Computed properties of Cd4ZnTe5 (I-4)

The starting structure is that of CdTe (F-43m), with 1/5 of the Cd replaced by Zn in one ordered arrangement.

We optimised the atoms and lattice with plane-wave HSE06 in our DFT code, keeping the symmetry. For comparison we relaxed it with r2SCAN (our DFT code) and the machine-learned potential PET-OMAD-S.

Computing times, on virtual CPUs of a shared Intel Xeon server
Method | k-points | One run
HSE06 (our DFT code) | 4×4×4 | 2.4 min on 4 CPUs
r2SCAN (our DFT code) | 5×5×5 | 3.5 min on 1 CPU
r2SCAN+D4 (our DFT code) | 5×5×5 | 1.7 min on 1 CPU
N12-SX (VASP) | 3×3×3 | not given
PET-OMAD-S | n/a | under 1 s on 1 CPU
One run is the wall time to compute the 10-atom cell from scratch, at fixed geometry with those k-points, plus any analysis of its bands, orbitals and charges, which differs between methods. Semilocal runs correct the energies, forces and stresses of HSE06 (our DFT code) for a coarse k-mesh, and a single run's time leaves them out.

Spin-orbit coupling is left out of the properties listed below, though the crystal holds Te.

The crystal is tetragonal (I-4). Its primitive cell in extended XYZ format, in Å:
10
Lattice="5.1185 -5.1185 -3.2409 -5.1185 5.1185 -3.2409 5.1185 5.1185 3.2409" pbc="T T T"
Zn 5.118 0 -1.62
Cd 4.086 3.034 1.619
Cd 1.033 2.084 -1.622
Cd 3.034 6.151 -1.619
Cd 2.084 -1.033 -4.86
Te 1.967 4.151 -3.329
Te 4.151 -1.967 -3.152
Te 0.968 7.086 0.089
Te 3.151 0.968 -0.089
Te 0 0 -3.241

At 0 K, PBEsol in our DFT code finds no imaginary vibration at the zone centre.

Property | HSE06 | r2SCAN | PET-OMAD-S
Band gap (eV) | 1.60 | 1.26 | n/a
Formation energy (eV/atom) | −0.601 | −0.564 | −0.382
Volume per atom (Å³) | 33.96 | 33.79 | 32.88
Bulk modulus (GPa) | n/a | n/a | 41
Harmonic-mean electron mass (m_e) | n/a | 0.094 | n/a

In HSE06 the gap is direct. Local-orbital LDA in the program CP2K disagrees on the band gap, giving 0.59 eV. PBEsol in our DFT code disagrees on the band gap, giving 0.74 eV.

The measured band gap is 1.572 eV at 300 K (quoted by Su, 2020; on samples of about this composition whose sites are disordered), while HSE06 gives 1.60 eV.